Relaxed structures: CaCrMnP2

Biaxial strain was applied to CaCrMnP2 in the (100) plane. Positive strain is tensile. The atoms and the rest of the lattice relaxed, so that the only stress is the imposed one.

CaCrMnP2 (I-4m2), spin-polarized, relaxed in HSE06 (doubtful):
{"group": "I-4m2", "cell": {"a": 3.96, "c": 11.28}, "sites": [["Ca", "2a", 0, 0, 0], ["Cr", "2d", 0, 0.5, 0.75], ["Mn", "2c", 0, 0.5, 0.25], ["P", "4e", 0, 0, 0.3701]]}

CaCrMnP2 (I-4m2), -3% biaxial strain in the (100) plane, spin-polarized, relaxed in PBEsol:
{"group": "Imm2", "cell": {"a": 3.709, "b": 3.903, "c": 9.759}, "sites": [["Ca", "2a", 0, 0, 0.0003], ["Cr", "2b", 0, 0.5, 0.2536], ["Mn", "2b", 0, 0.5, 0.7464], ["P", "2a", 0, 0, 0.3755], ["P", "2a", 0, 0, 0.6242]]}

CaCrMnP2 (I-4m2), -3% biaxial strain in the (100) plane, spin-polarized, relaxed in r2SCAN (doubtful):
{"group": "Imm2", "cell": {"a": 3.699, "b": 3.876, "c": 11.054}, "sites": [["Ca", "2a", 0, 0, 0.0002], ["Cr", "2b", 0, 0.5, 0.254], ["Mn", "2b", 0, 0.5, 0.7455], ["P", "2a", 0, 0, 0.3676], ["P", "2a", 0, 0, 0.6326]]}

CaCrMnP2 (I-4m2), -3% biaxial strain in the (100) plane, spin-polarized, relaxed in HSE06 (doubtful):
{"group": "Imm2", "cell": {"a": 3.852, "b": 4.009, "c": 10.847}, "sites": [["Ca", "2a", 0, 0, 0.9991], ["Cr", "2b", 0, 0.5, 0.2513], ["Mn", "2b", 0, 0.5, 0.7479], ["P", "2a", 0, 0, 0.3762], ["P", "2a", 0, 0, 0.6255]]}

CaCrMnP2 (I-4m2), -1.5% biaxial strain in the (100) plane, spin-polarized, relaxed in PBEsol:
{"group": "Imm2", "cell": {"a": 3.766, "b": 3.863, "c": 9.91}, "sites": [["Ca", "2a", 0, 0, 0.0002], ["Cr", "2b", 0, 0.5, 0.2519], ["Mn", "2b", 0, 0.5, 0.7481], ["P", "2a", 0, 0, 0.3742], ["P", "2a", 0, 0, 0.6257]]}

CaCrMnP2 (I-4m2), -1.5% biaxial strain in the (100) plane, spin-polarized, relaxed in r2SCAN (doubtful):
{"group": "Imm2", "cell": {"a": 3.756, "b": 3.844, "c": 11.225}, "sites": [["Ca", "2a", 0, 0, 0.0001], ["Cr", "2b", 0, 0.5, 0.2521], ["Mn", "2b", 0, 0.5, 0.7477], ["P", "2a", 0, 0, 0.3659], ["P", "2a", 0, 0, 0.6342]]}

CaCrMnP2 (I-4m2), -1.5% biaxial strain in the (100) plane, spin-polarized, relaxed in HSE06 (doubtful):
{"group": "Imm2", "cell": {"a": 3.911, "b": 3.989, "c": 11.015}, "sites": [["Ca", "2a", 0, 0, 0.9995], ["Cr", "2b", 0, 0.5, 0.2509], ["Mn", "2b", 0, 0.5, 0.7488], ["P", "2a", 0, 0, 0.3735], ["P", "2a", 0, 0, 0.6274]]}

CaCrMnP2 (I-4m2), +1.5% biaxial strain in the (100) plane, spin-polarized, relaxed in PBEsol:
{"group": "Imm2", "cell": {"a": 3.782, "b": 3.881, "c": 10.211}, "sites": [["Ca", "2a", 0, 0, 0.0002], ["Cr", "2b", 0, 0.5, 0.2521], ["Mn", "2b", 0, 0.5, 0.7478], ["P", "2a", 0, 0, 0.371], ["P", "2a", 0, 0, 0.6289]]}

CaCrMnP2 (I-4m2), +1.5% biaxial strain in the (100) plane, spin-polarized, relaxed in r2SCAN (doubtful):
{"group": "Imm2", "cell": {"a": 3.78, "b": 3.87, "c": 11.567}, "sites": [["Ca", "2a", 0, 0, 0.0001], ["Cr", "2b", 0, 0.5, 0.2519], ["Mn", "2b", 0, 0.5, 0.7479], ["P", "2a", 0, 0, 0.3629], ["P", "2a", 0, 0, 0.6372]]}

CaCrMnP2 (I-4m2), +1.5% biaxial strain in the (100) plane, spin-polarized, relaxed in HSE06 (doubtful):
{"group": "Imm2", "cell": {"a": 3.947, "b": 4.03, "c": 11.351}, "sites": [["Ca", "2a", 0, 0, 0.9994], ["Cr", "2b", 0, 0.5, 0.2509], ["Mn", "2b", 0, 0.5, 0.7488], ["P", "2a", 0, 0, 0.3689], ["P", "2a", 0, 0, 0.632]]}

CaCrMnP2 (I-4m2), +3% biaxial strain in the (100) plane, spin-polarized, relaxed in PBEsol:
{"group": "Imm2", "cell": {"a": 3.737, "b": 3.938, "c": 10.362}, "sites": [["Ca", "2a", 0, 0, 0.0004], ["Cr", "2b", 0, 0.5, 0.2543], ["Mn", "2b", 0, 0.5, 0.7454], ["P", "2a", 0, 0, 0.3693], ["P", "2a", 0, 0, 0.6305]]}

CaCrMnP2 (I-4m2), +3% biaxial strain in the (100) plane, spin-polarized, relaxed in r2SCAN (doubtful):
{"group": "Imm2", "cell": {"a": 3.75, "b": 3.927, "c": 11.738}, "sites": [["Ca", "2a", 0, 0, 0.0002], ["Cr", "2b", 0, 0.5, 0.2537], ["Mn", "2b", 0, 0.5, 0.7459], ["P", "2a", 0, 0, 0.3615], ["P", "2a", 0, 0, 0.6387]]}

CaCrMnP2 (I-4m2), +3% biaxial strain in the (100) plane, spin-polarized, relaxed in HSE06 (doubtful):
{"group": "Imm2", "cell": {"a": 3.933, "b": 4.09, "c": 11.518}, "sites": [["Ca", "2a", 0, 0, 0.9988], ["Cr", "2b", 0, 0.5, 0.252], ["Mn", "2b", 0, 0.5, 0.7475], ["P", "2a", 0, 0, 0.3673], ["P", "2a", 0, 0, 0.6344]]}

CaCrMnP2 (I-4m2), +3% biaxial strain in the (100) plane, other dimensions held, spin-polarized, relaxed in PBEsol:
{"group": "Imm2", "cell": {"a": 3.824, "b": 3.938, "c": 10.362}, "sites": [["Ca", "2a", 0, 0, 0.0003], ["Cr", "2b", 0, 0.5, 0.2524], ["Mn", "2b", 0, 0.5, 0.7474], ["P", "2a", 0, 0, 0.3672], ["P", "2a", 0, 0, 0.6326]]}

CaCrMnP2 (I-4m2), +3% biaxial strain in the (100) plane, other dimensions held, spin-polarized, relaxed in r2SCAN (doubtful):
{"group": "Imm2", "cell": {"a": 3.813, "b": 3.927, "c": 11.738}, "sites": [["Ca", "2a", 0, 0, 0.0002], ["Cr", "2b", 0, 0.5, 0.2523], ["Mn", "2b", 0, 0.5, 0.7474], ["P", "2a", 0, 0, 0.3607], ["P", "2a", 0, 0, 0.6393]]}

CaCrMnP2 (I-4m2), +3% biaxial strain in the (100) plane, other dimensions held, spin-polarized, relaxed in HSE06 (doubtful):
{"group": "Imm2", "cell": {"a": 3.971, "b": 4.09, "c": 11.518}, "sites": [["Ca", "2a", 0, 0, 0.9993], ["Cr", "2b", 0, 0.5, 0.2516], ["Mn", "2b", 0, 0.5, 0.7479], ["P", "2a", 0, 0, 0.3665], ["P", "2a", 0, 0, 0.6346]]}
